Relaxed structures: Fe3Pt5

In Fe3Pt5, one Pt atom in 20 (site 4 of 4) was replaced by Al or Ir. All runs used one cell of 32 atoms, in which the atoms and the lattice relaxed.

Fe3Pt5 (P2/m), spin-polarized, relaxed in PBEsol:
{"group": "P2/m", "cell": {"a": 5.386, "b": 3.819, "c": 5.398, "beta": 90.76}, "sites": [["Fe", "1a", 0, 0, 0], ["Fe", "2n", 0.2529, 0.5, 0.7502], ["Pt", "1c", 0, 0, 0.5], ["Pt", "1d", 0.5, 0, 0], ["Pt", "1g", 0.5, 0, 0.5], ["Pt", "2n", 0.2344, 0.5, 0.2363]]}

Al substituting for Pt (site 4 of 4) in Fe3Pt5 (P2/m), 1 in 20, spin-polarized, relaxed in PBEsol:
32
Lattice="3.8109 -3.8453 -3.7817 -3.8109 3.8453 -3.7817 7.6029 7.6716 -3.7817" pbc="T T T"
Fe 7.562 5.753 -9.454
Pt 5.808 7.709 -9.454
Fe 3.798 3.825 -7.557
Pt 7.605 3.843 -7.565
Pt 5.696 5.762 -7.569
Pt 3.794 7.689 -7.562
Pt 1.885 1.876 -7.511
Al 1.92 -0.008 -5.673
Pt 5.84 -0.016 -5.673
Fe -0.018 1.921 -5.673
Fe 7.621 1.91 -5.673
Fe 3.845 1.968 -5.673
Pt 2.007 3.841 -5.673
Pt 5.602 3.843 -5.673
Fe -0.029 5.731 -5.673
Fe 3.807 5.766 -5.673
Fe 7.588 5.756 -5.673
Pt 1.776 7.665 -5.673
Pt 5.804 7.685 -5.673
Fe 3.796 -3.829 -3.774
Pt 1.868 -1.88 -3.838
Fe -0.015 0.016 -3.789
Pt 3.8 -0.017 -3.841
Pt 1.885 1.876 -3.834
Pt 5.706 1.908 -3.783
Fe 3.798 3.825 -3.788
Pt 1.896 5.753 -3.781
Pt 5.696 5.762 -3.776
Pt -1.943 1.966 -3.725
Pt -0.011 3.828 -3.722
Pt 1.81 -0.026 -1.891
Fe 0.055 1.858 -1.891

Ir substituting for Pt (site 4 of 4) in Fe3Pt5 (P2/m), 1 in 20, spin-polarized, relaxed in PBEsol:
32
Lattice="3.7817 -3.8413 -3.8185 -3.7817 3.8413 -3.8185 7.5423 7.6615 -3.8185" pbc="T T T"
Fe 7.558 5.77 -9.546
Pt 5.749 7.671 -9.546
Fe 0.009 0 -7.607
Pt 1.884 1.913 -7.632
Fe 3.768 3.832 -7.637
Pt 7.549 3.826 -7.642
Pt 5.658 5.745 -7.636
Pt 3.767 7.667 -7.632
Ir 1.787 -0.001 -5.728
Pt 5.78 0 -5.728
Fe 0.021 1.901 -5.728
Fe 3.745 1.884 -5.728
Fe 7.561 1.922 -5.728
Pt 1.98 3.843 -5.728
Pt 5.548 3.817 -5.728
Fe -0.023 5.743 -5.728
Fe 7.536 5.728 -5.728
Fe 3.778 5.758 -5.728
Pt 1.768 7.665 -5.728
Pt 5.778 7.667 -5.728
Pt 1.892 -1.918 -3.828
Fe 0.009 0 -3.848
Pt 3.768 -0.006 -3.832
Pt -1.89 1.924 -3.809
Pt 1.884 1.913 -3.823
Pt 5.658 1.911 -3.817
Pt -0.013 3.836 -3.805
Fe 3.768 3.832 -3.819
Pt 5.658 5.745 -3.819
Pt 1.876 5.752 -3.82
Pt 1.774 -0.011 -1.909
Fe 0.006 1.936 -1.909
